Relaxed structures: SrTiO3

In SrTiO3, one Sr atom in 8 was replaced by Ca, Sc or Ba. All runs used one cell of 40 atoms, in which the atoms and the lattice relaxed.

SrTiO3 (Pm-3m), relaxed in HISS:
{"group": "Pm-3m", "cell": {"a": 3.879}, "sites": [["O", "3c", 0, 0.5, 0.5], ["Sr", "1a", 0, 0, 0], ["Ti", "1b", 0.5, 0.5, 0.5]]}

Ca substituting for Sr in SrTiO3 (Pm-3m), 1 in 8, relaxed in PBEsol (doubtful: the cell's symmetry or starting geometry may have kept it from a lower structure):
{"group": "Pm-3m", "cell": {"a": 7.77}, "sites": [["Ca", "1a", 0, 0, 0], ["O", "12i", 0, 0.2483, 0.2483], ["O", "12j", 0.2493, 0.2493, 0.5], ["Sr", "1b", 0.5, 0.5, 0.5], ["Sr", "3c", 0, 0.5, 0.5], ["Sr", "3d", 0, 0, 0.5], ["Ti", "8g", 0.2493, 0.2493, 0.2493]]}

Ca substituting for Sr in SrTiO3 (Pm-3m), 1 in 8, relaxed in r2SCAN+rVV10 (doubtful: the cell's symmetry or starting geometry may have kept it from a lower structure):
{"group": "Pm-3m", "cell": {"a": 7.78}, "sites": [["Ca", "1a", 0, 0, 0], ["O", "12i", 0, 0.2481, 0.2481], ["O", "12j", 0.2493, 0.2493, 0.5], ["Sr", "1b", 0.5, 0.5, 0.5], ["Sr", "3c", 0, 0.5, 0.5], ["Sr", "3d", 0, 0, 0.5], ["Ti", "8g", 0.2492, 0.2492, 0.2492]]}

Ca substituting for Sr in SrTiO3 (Pm-3m), 1 in 8, relaxed in HSE06 (doubtful: the cell's symmetry or starting geometry may have kept it from a lower structure):
{"group": "Pm-3m", "cell": {"a": 7.776}, "sites": [["Ca", "1a", 0, 0, 0], ["O", "12i", 0, 0.2482, 0.2482], ["O", "12j", 0.2493, 0.2493, 0.5], ["Sr", "1b", 0.5, 0.5, 0.5], ["Sr", "3c", 0, 0.5, 0.5], ["Sr", "3d", 0, 0, 0.5], ["Ti", "8g", 0.2492, 0.2492, 0.2492]]}

Ca substituting for Sr in SrTiO3 (Pm-3m), 1 in 8, relaxed in HISS (doubtful: the cell's symmetry or starting geometry may have kept it from a lower structure):
{"group": "Pm-3m", "cell": {"a": 7.745}, "sites": [["Ca", "1a", 0, 0, 0], ["O", "12i", 0, 0.2482, 0.2482], ["O", "12j", 0.2493, 0.2493, 0.5], ["Sr", "1b", 0.5, 0.5, 0.5], ["Sr", "3c", 0, 0.5, 0.5], ["Sr", "3d", 0, 0, 0.5], ["Ti", "8g", 0.2492, 0.2492, 0.2492]]}

Sc substituting for Sr in SrTiO3 (Pm-3m), 1 in 8, relaxed in r2SCAN+rVV10 (doubtful: the cell's symmetry or starting geometry may have kept it from a lower structure):
{"group": "Pm-3m", "cell": {"a": 7.768}, "sites": [["O", "12i", 0, 0.242, 0.242], ["O", "12j", 0.2474, 0.2474, 0.5], ["Sc", "1a", 0, 0, 0], ["Sr", "1b", 0.5, 0.5, 0.5], ["Sr", "3c", 0, 0.5, 0.5], ["Sr", "3d", 0, 0, 0.5], ["Ti", "8g", 0.2487, 0.2487, 0.2487]]}

Ba substituting for Sr in SrTiO3 (Pm-3m), 1 in 8, relaxed in r2SCAN+rVV10 (doubtful: a reported test of magnetic order or of stability may not show what is said of it):
{"group": "Pm-3m", "cell": {"a": 7.815}, "sites": [["Ba", "1a", 0, 0, 0], ["O", "12i", 0, 0.2532, 0.2532], ["O", "12j", 0.2512, 0.2512, 0.5], ["Sr", "1b", 0.5, 0.5, 0.5], ["Sr", "3c", 0, 0.5, 0.5], ["Sr", "3d", 0, 0, 0.5], ["Ti", "8g", 0.2513, 0.2513, 0.2513]]}

Ba substituting for Sr in SrTiO3 (Pm-3m), 1 in 8, relaxed in HSE06 (doubtful: a reported test of magnetic order or of stability may not show what is said of it):
{"group": "Pm-3m", "cell": {"a": 7.81}, "sites": [["Ba", "1a", 0, 0, 0], ["O", "12i", 0, 0.253, 0.253], ["O", "12j", 0.2512, 0.2512, 0.5], ["Sr", "1b", 0.5, 0.5, 0.5], ["Sr", "3c", 0, 0.5, 0.5], ["Sr", "3d", 0, 0, 0.5], ["Ti", "8g", 0.2513, 0.2513, 0.2513]]}

Ba substituting for Sr in SrTiO3 (Pm-3m), 1 in 8, relaxed in HISS (doubtful: a reported test of magnetic order or of stability may not show what is said of it):
{"group": "Pm-3m", "cell": {"a": 7.779}, "sites": [["Ba", "1a", 0, 0, 0], ["O", "12i", 0, 0.2531, 0.2531], ["O", "12j", 0.2512, 0.2512, 0.5], ["Sr", "1b", 0.5, 0.5, 0.5], ["Sr", "3c", 0, 0.5, 0.5], ["Sr", "3d", 0, 0, 0.5], ["Ti", "8g", 0.2513, 0.2513, 0.2513]]}
